Relaxed structures: Ba2RhNbO6

In Ba2RhNbO6, every Nb atom was replaced by V or Ta. Each began in the structure of Ba2RhNbO6, and the atoms and the lattice relaxed within its symmetry.

Ba2RhNbO6 (Fm-3m), relaxed in r2SCAN (our DFT code):
{"group": "Fm-3m", "cell": {"a": 8.098}, "sites": [["Ba", "8c", 0.25, 0.25, 0.25], ["Nb", "4b", 0, 0, 0.5], ["O", "24e", 0, 0, 0.254], ["Rh", "4a", 0, 0, 0]]}

Ba2RhNbO6 (Fm-3m), relaxed in PBEsol (our DFT code):
{"group": "Fm-3m", "cell": {"a": 8.033}, "sites": [["Ba", "8c", 0.25, 0.25, 0.25], ["Nb", "4b", 0, 0, 0.5], ["O", "24e", 0, 0, 0.2529], ["Rh", "4a", 0, 0, 0]]}

Ba2RhNbO6 (Fm-3m), relaxed in HSE06 (our DFT code):
{"group": "Fm-3m", "cell": {"a": 8.063}, "sites": [["Ba", "8c", 0.25, 0.25, 0.25], ["Nb", "4b", 0, 0, 0.5], ["O", "24e", 0, 0, 0.2544], ["Rh", "4a", 0, 0, 0]]}

Ba2RhNbO6 (Fm-3m), relaxed in WC (SIESTA):
{"group": "Fm-3m", "cell": {"a": 8.065}, "sites": [["Ba", "8c", 0.25, 0.25, 0.25], ["Nb", "4b", 0, 0, 0.5], ["O", "24e", 0, 0, 0.253], ["Rh", "4a", 0, 0, 0]]}

Ba2RhVO6 (Fm-3m), relaxed in PBEsol (our DFT code):
{"group": "Fm-3m", "cell": {"a": 7.859}, "sites": [["Ba", "8c", 0.25, 0.25, 0.25], ["O", "24e", 0, 0, 0.2585], ["Rh", "4a", 0, 0, 0], ["V", "4b", 0, 0, 0.5]]}

Ba2RhVO6 (Fm-3m), relaxed in HSE06 (our DFT code):
{"group": "Fm-3m", "cell": {"a": 7.882}, "sites": [["Ba", "8c", 0.25, 0.25, 0.25], ["O", "24e", 0, 0, 0.2611], ["Rh", "4a", 0, 0, 0], ["V", "4b", 0, 0, 0.5]]}

Ba2RhVO6 (Fm-3m), relaxed in WC (SIESTA):
{"group": "Fm-3m", "cell": {"a": 7.893}, "sites": [["Ba", "8c", 0.25, 0.25, 0.25], ["O", "24e", 0, 0, 0.2588], ["Rh", "4a", 0, 0, 0], ["V", "4b", 0, 0, 0.5]]}

Ba2RhTaO6 (Fm-3m), relaxed in PBEsol (our DFT code):
{"group": "Fm-3m", "cell": {"a": 8.04}, "sites": [["Ba", "8c", 0.25, 0.25, 0.25], ["O", "24e", 0, 0, 0.2532], ["Rh", "4a", 0, 0, 0], ["Ta", "4b", 0, 0, 0.5]]}

Ba2RhTaO6 (Fm-3m), relaxed in HSE06 (our DFT code):
{"group": "Fm-3m", "cell": {"a": 8.073}, "sites": [["Ba", "8c", 0.25, 0.25, 0.25], ["O", "24e", 0, 0, 0.2544], ["Rh", "4a", 0, 0, 0], ["Ta", "4b", 0, 0, 0.5]]}

Ba2RhTaO6 (Fm-3m), relaxed in WC (SIESTA):
{"group": "Fm-3m", "cell": {"a": 8.066}, "sites": [["Ba", "8c", 0.25, 0.25, 0.25], ["O", "24e", 0, 0, 0.2537], ["Rh", "4a", 0, 0, 0], ["Ta", "4b", 0, 0, 0.5]]}

Ba2RhVO6 (Fm-3m), held on the lattice of Ba2RhNbO6, relaxed in r2SCAN (our DFT code):
{"group": "Fm-3m", "cell": {"a": 8.098}, "sites": [["Ba", "8c", 0.25, 0.25, 0.25], ["O", "24e", 0, 0, 0.261], ["Rh", "4a", 0, 0, 0], ["V", "4b", 0, 0, 0.5]]}

Ba2RhVO6 (Fm-3m), held on the lattice of Ba2RhNbO6, relaxed in PBEsol (our DFT code):
{"group": "Fm-3m", "cell": {"a": 8.033}, "sites": [["Ba", "8c", 0.25, 0.25, 0.25], ["O", "24e", 0, 0, 0.2594], ["Rh", "4a", 0, 0, 0], ["V", "4b", 0, 0, 0.5]]}

Ba2RhVO6 (Fm-3m), held on the lattice of Ba2RhNbO6, relaxed in HSE06 (our DFT code):
{"group": "Fm-3m", "cell": {"a": 8.063}, "sites": [["Ba", "8c", 0.25, 0.25, 0.25], ["O", "24e", 0, 0, 0.2625], ["Rh", "4a", 0, 0, 0], ["V", "4b", 0, 0, 0.5]]}

Ba2RhVO6 (Fm-3m), held on the lattice of Ba2RhNbO6, relaxed in WC (SIESTA):
{"group": "Fm-3m", "cell": {"a": 8.065}, "sites": [["Ba", "8c", 0.25, 0.25, 0.25], ["O", "24e", 0, 0, 0.2597], ["Rh", "4a", 0, 0, 0], ["V", "4b", 0, 0, 0.5]]}
